Crystal record: Ti2CrN3 (Immm)

Ti2CrN3 was modelled from Nb2CrN3 (Immm; itself made from NbN by substitution) by replacing Nb by Ti.

We optimised the atoms and lattice with plane-wave PBE in VASP, keeping the symmetry. For comparison we relaxed it with the machine-learned potential SevenNet-l3i5.

Computing times, on virtual CPUs of a shared server
Method | k-points | One run
PBE (VASP) | 13×13×13 | 2.6 min on 12 CPUs
SevenNet-l3i5 | n/a | under 1 s on 1 CPU
One run is the wall time to compute the 6-atom cell from scratch, at fixed geometry with those k-points, plus any analysis of its bands, orbitals and charges, which differs between methods.

The density of states is a broadened average over interpolated bands, and can be 20% or more from the value at the Fermi level itself. The spins were started parallel, and another order may lie lower.

{"space_group": "Immm (No. 71)", "abc_angstrom": [2.986, 4.217, 8.891], "angles": [90, 90, 90], "sites": [["N", "4i", 0, 0, 0.1643], ["N", "2c", 0, 0, 0.5], ["Cr", "2b", 0.5, 0, 0], ["Ti", "4j", 0, 0.5, 0.1612]]}

At 0 K, SevenNet-l3i5 finds it unstable, with imaginary vibration in a supercell of 48 atoms (down to 44i cm⁻¹).

Property | PBE | SevenNet-l3i5
Formation energy (eV/atom) | −1.308 | −1.294
Spin moment per atom (μB) | 0.33 | n/a
Volume per atom (Å³) | 9.33 | 9.34
Bulk modulus (GPa) | n/a | 240
Density of states at E_F (states/eV per atom) | 0.37 | n/a

It has no band gap in PBE, and the states at the Fermi level are mainly Ti d and Cr d.